Relaxed structures from a DFT study of F on Sb's site in InSb (F-43m)

They can include metastable forms and reference structures, such as a clean host or a free molecule. Learned potentials proposed many of the starting structures, and made any amorphous part.

A periodic cell (FIn27Sb26), relaxed in DD-RSH-CAM:
54
Lattice="9.7811 0 -9.7811 0 9.7811 -9.7811 9.7811 9.7811 0" pbc="T T T"
F 11.419 10.165 -17.95
Sb 14.612 14.722 -17.942
Sb 17.911 17.894 -17.855
In 6.599 9.889 -16.254
In 16.234 13.065 -16.331
Sb 8.347 11.616 -14.866
Sb 14.548 11.367 -14.798
Sb 11.334 8.114 -14.654
Sb 11.413 14.73 -14.73
Sb 17.89 14.609 -14.63
Sb 14.725 18.059 -14.621
In 9.741 9.893 -13.117
In 13.018 13.065 -13.112
In 9.818 3.291 -12.97
In 6.524 6.55 -13.042
In 13.073 6.549 -13.02
In 3.312 9.887 -12.964
In 16.307 9.871 -13.039
Sb 8.098 8.286 -11.468
Sb 14.718 14.609 -11.457
Sb 14.679 8.22 -11.413
Sb 11.417 11.438 -11.441
Sb 8.149 14.68 -11.417
Sb 11.489 17.89 -11.439
Sb 11.419 4.953 -11.347
Sb 18.063 11.378 -11.285
Sb 4.688 11.619 -11.207
In 16.285 6.542 -9.809
In 9.725 6.648 -9.842
In 13.035 9.829 -9.768
In 6.447 9.895 -9.828
In 9.773 13.037 -9.791
In 13.076 16.208 -9.818
In 6.593 3.284 -9.75
In 0.122 9.589 -9.666
In 12.573 3.271 -9.312
Sb 8.21 4.955 -8.151
Sb 4.914 8.114 -8.235
Sb 11.413 8.185 -8.151
Sb 14.704 11.436 -8.151
Sb 11.412 14.648 -8.152
Sb 8.123 11.436 -8.148
In 10.227 3.286 -6.966
In 3.141 9.592 -6.647
In 3.27 3.256 -6.511
In 6.54 6.549 -6.492
In 13.104 6.639 -6.469
In 9.797 9.831 -6.529
In 9.748 16.211 -6.487
Sb 4.892 4.903 -4.89
Sb 8.15 8.22 -4.889
Sb 11.414 11.437 -4.857
In 6.514 3.257 -3.257
In 9.755 6.542 -3.284

A periodic cell (FIn27Sb26, charge -1, net moment 1 μB), relaxed in DD-RSH-CAM:
54
Lattice="9.7811 0 -9.7811 0 9.7811 -9.7811 9.7811 9.7811 0" pbc="T T T"
In 10.274 9.901 -19.079
F 11.425 12.763 -17.921
Sb 14.728 14.685 -17.858
Sb 18.01 17.912 -17.934
In 12.475 9.949 -16.861
In 6.578 9.746 -16.321
In 13.085 16.343 -16.262
In 19.503 16.206 -16.244
Sb 14.458 11.12 -14.888
Sb 11.411 8.144 -14.772
Sb 8.252 11.447 -14.781
Sb 17.893 14.511 -14.652
Sb 11.489 14.686 -14.618
Sb 14.724 17.953 -14.624
In 9.791 9.739 -13.108
In 16.284 9.835 -13.061
In 13.103 12.877 -13.138
In 3.246 9.746 -12.987
In 6.518 12.989 -13.046
In 16.299 16.2 -13.047
In 9.787 16.316 -13.005
Sb 11.325 4.897 -11.474
Sb 8.091 8.17 -11.47
Sb 14.694 14.512 -11.451
Sb 14.676 8.121 -11.435
Sb 11.402 11.365 -11.438
Sb 8.148 14.633 -11.418
Sb 4.783 11.447 -11.311
Sb 11.418 17.907 -11.335
Sb 18.105 11.134 -11.24
In 16.377 12.882 -9.852
In 9.73 6.558 -9.832
In 6.457 9.743 -9.77
In 13.042 9.744 -9.795
In 9.787 13.004 -9.782
In 13.106 16.206 -9.837
In 6.558 16.319 -9.783
In 12.931 3.458 -9.674
Sb 8.091 4.895 -8.237
Sb 11.406 8.109 -8.159
Sb 8.131 11.366 -8.162
Sb 14.681 11.363 -8.154
Sb 11.407 14.645 -8.157
Sb 4.792 8.15 -8.148
In 9.892 3.456 -6.632
In 6.471 6.535 -6.535
In 9.771 9.742 -6.523
In 6.426 12.875 -6.462
In 13.028 13.002 -6.533
Sb 4.885 4.848 -4.898
Sb 8.133 8.121 -4.885
Sb 11.409 11.362 -4.88
In 3.244 6.532 -3.314
In 9.711 12.884 -3.186

A periodic cell (FIn27Sb26, charge -2), relaxed in DD-RSH-CAM:
54
Lattice="9.7811 0 -9.7811 0 9.7811 -9.7811 9.7811 9.7811 0" pbc="T T T"
In 10.297 10.088 -19.071
Sb 18.037 17.962 -18.002
F 11.425 12.859 -17.926
Sb 14.73 14.653 -17.867
In 12.453 10.156 -16.865
In 13.075 16.294 -16.272
In 19.505 16.272 -16.253
In 16.357 19.49 -16.342
Sb 14.467 11.066 -14.878
Sb 11.47 8.193 -14.797
Sb 8.239 11.407 -14.769
Sb 17.908 14.527 -14.673
Sb 11.484 14.653 -14.614
Sb 14.714 17.923 -14.637
In 9.806 9.703 -13.104
In 16.289 9.868 -13.057
In 13.126 12.854 -13.139
In 6.519 12.972 -13.048
In 16.298 16.183 -13.047
In 9.807 16.31 -13.003
In 13.011 19.487 -12.989
Sb 11.333 4.865 -11.481
Sb 8.101 8.14 -11.456
Sb 14.688 8.108 -11.442
Sb 11.4 11.362 -11.434
Sb 14.674 14.527 -11.434
Sb 8.142 14.633 -11.423
Sb 4.798 11.408 -11.326
Sb 11.358 17.948 -11.313
Sb 18.098 11.089 -11.246
In 16.377 12.864 -9.874
In 9.741 6.511 -9.821
In 13.045 9.723 -9.805
In 9.791 13.013 -9.775
In 6.562 16.314 -9.762
In 13.102 16.272 -9.829
In 12.947 3.416 -9.692
In 6.458 9.708 -9.749
Sb 8.088 4.863 -8.225
Sb 11.406 8.094 -8.157
Sb 8.134 11.364 -8.16
Sb 14.678 11.357 -8.158
Sb 11.408 14.675 -8.156
Sb 4.761 8.207 -8.081
In 9.883 3.411 -6.615
In 6.466 6.535 -6.553
In 9.763 9.723 -6.515
In 13.025 13.007 -6.54
In 6.422 12.854 -6.439
Sb 4.888 4.848 -4.894
Sb 8.124 8.107 -4.874
Sb 11.411 11.357 -4.883
In 3.227 6.532 -3.316
In 9.688 12.863 -3.19

A periodic cell (FIn27Sb26, charge -4), relaxed in DD-RSH-CAM:
54
Lattice="9.7811 0 -9.7811 0 9.7811 -9.7811 9.7811 9.7811 0" pbc="T T T"
In 16.252 16.299 -19.445
In 10.261 10.226 -18.914
Sb 17.964 17.96 -17.964
Sb 14.598 14.597 -17.845
In 10.438 12.63 -16.978
In 12.388 10.172 -16.732
In 9.676 6.529 -16.205
In 6.566 9.727 -16.244
In 16.165 12.88 -16.19
In 12.896 16.207 -16.197
Sb 8.411 11.47 -14.934
Sb 14.398 11.184 -14.773
Sb 11.439 8.149 -14.68
Sb 11.134 14.563 -14.743
Sb 14.635 17.867 -14.66
Sb 17.865 14.547 -14.621
In 12.966 13.05 -13.166
In 9.721 9.726 -13.089
In 12.947 6.506 -12.975
In 16.259 9.964 -12.995
In 16.235 16.208 -12.985
In 9.864 16.396 -12.959
In 13.017 19.503 -12.982
In 19.44 12.886 -12.917
Sb 5.124 11.4 -11.65
Sb 8.133 8.083 -11.387
Sb 14.663 8.143 -11.392
Sb 11.361 11.399 -11.433
Sb 14.602 14.561 -11.364
Sb 8.133 14.73 -11.391
Sb 11.319 4.815 -11.345
Sb 11.315 18.104 -11.228
Sb 18.027 11.195 -11.142
In 3.272 6.588 -9.79
In 6.476 9.732 -9.766
In 13.03 9.8 -9.769
In 9.77 13.064 -9.767
In 6.627 3.278 -9.722
In 9.678 6.436 -9.643
F 2.78 11.321 -9.361
Sb 11.387 8.14 -8.127
Sb 4.722 8.329 -8.069
Sb 8.119 11.402 -8.134
Sb 14.689 11.406 -8.105
Sb 11.382 14.723 -8.113
Sb 8.193 4.808 -7.898
In 6.44 6.629 -6.585
In 3.252 3.281 -6.499
In 9.726 9.745 -6.463
Sb 4.886 4.941 -4.865
Sb 11.395 11.399 -4.853
Sb 8.073 8.167 -4.799
In 6.767 3.285 -3.488
In 3.543 3.322 -0.289

A periodic cell (FIn27Sb26, charge -3, net moment 1 μB), relaxed in DD-RSH-CAM:
54
Lattice="9.7811 0 -9.7811 0 9.7811 -9.7811 9.7811 9.7811 0" pbc="T T T"
In 16.405 16.416 -19.543
In 10.244 10.142 -18.993
F 11.74 12.911 -18.306
Sb 14.801 14.751 -17.885
Sb 18.007 18.032 -17.906
In 12.429 10.163 -16.752
In 10.198 12.489 -16.7
In 12.982 16.202 -16.262
In 6.506 9.719 -16.215
In 16.198 12.89 -16.242
In 19.477 16.272 -16.24
Sb 11.362 8.246 -14.761
Sb 14.467 11.147 -14.836
Sb 11.284 14.478 -14.807
Sb 8.159 11.454 -14.698
Sb 17.878 14.549 -14.644
Sb 14.608 17.859 -14.622
In 13.025 6.647 -13.159
In 13.039 12.958 -13.168
In 16.314 9.927 -13.053
In 9.857 16.261 -13.08
In 9.67 9.718 -13.04
In 19.488 12.903 -12.962
In 6.478 13.002 -13.012
In 16.244 16.193 -13.003
In 12.946 19.467 -12.976
Sb 11.355 4.983 -11.573
Sb 8.075 8.079 -11.36
Sb 14.698 8.172 -11.441
Sb 4.809 11.372 -11.353
Sb 11.373 11.371 -11.448
Sb 14.627 14.526 -11.391
Sb 8.143 14.676 -11.427
Sb 11.272 17.965 -11.29
Sb 18.087 11.169 -11.218
In 13.18 3.617 -9.943
In 6.624 3.187 -9.795
In 3.288 6.543 -9.818
In 13.036 9.773 -9.79
In 9.778 13.03 -9.785
In 9.731 6.426 -9.745
In 6.437 9.698 -9.699
Sb 11.408 8.097 -8.164
Sb 8.135 11.376 -8.152
Sb 14.689 11.377 -8.13
Sb 11.387 14.693 -8.143
Sb 8.284 4.694 -8.046
Sb 4.751 8.199 -8.022
In 6.556 6.483 -6.597
In 9.762 9.715 -6.512
In 13.029 13.032 -6.532
Sb 4.893 4.896 -4.9
Sb 8.12 8.114 -4.863
Sb 11.401 11.376 -4.886

A periodic cell (FIn27Sb26), relaxed in r2SCAN+rVV10:
54
Lattice="9.7811 0 -9.7811 0 9.7811 -9.7811 9.7811 9.7811 0" pbc="T T T"
F 11.419 10.165 -17.95
Sb 14.612 14.722 -17.942
Sb 17.911 17.894 -17.855
In 6.599 9.889 -16.254
In 16.234 13.065 -16.331
Sb 8.347 11.616 -14.866
Sb 14.548 11.367 -14.798
Sb 11.334 8.114 -14.654
Sb 11.413 14.73 -14.73
Sb 17.89 14.609 -14.63
Sb 14.725 18.059 -14.621
In 9.741 9.893 -13.117
In 13.018 13.065 -13.112
In 9.818 3.291 -12.97
In 6.524 6.55 -13.042
In 13.073 6.549 -13.02
In 3.312 9.887 -12.964
In 16.307 9.871 -13.039
Sb 8.098 8.286 -11.468
Sb 14.718 14.609 -11.457
Sb 14.679 8.22 -11.413
Sb 11.417 11.438 -11.441
Sb 8.149 14.68 -11.417
Sb 11.489 17.89 -11.439
Sb 11.419 4.953 -11.347
Sb 18.063 11.378 -11.285
Sb 4.688 11.619 -11.207
In 16.285 6.542 -9.809
In 9.725 6.648 -9.842
In 13.035 9.829 -9.768
In 6.447 9.895 -9.828
In 9.773 13.037 -9.791
In 13.076 16.208 -9.818
In 6.593 3.284 -9.75
In 0.122 9.589 -9.666
In 12.573 3.271 -9.312
Sb 8.21 4.955 -8.151
Sb 4.914 8.114 -8.235
Sb 11.413 8.185 -8.151
Sb 14.704 11.436 -8.151
Sb 11.412 14.648 -8.152
Sb 8.123 11.436 -8.148
In 10.227 3.286 -6.966
In 3.141 9.592 -6.647
In 3.27 3.256 -6.511
In 6.54 6.549 -6.492
In 13.104 6.639 -6.469
In 9.797 9.831 -6.529
In 9.748 16.211 -6.487
Sb 4.892 4.903 -4.89
Sb 8.15 8.22 -4.889
Sb 11.414 11.437 -4.857
In 6.514 3.257 -3.257
In 9.755 6.542 -3.284
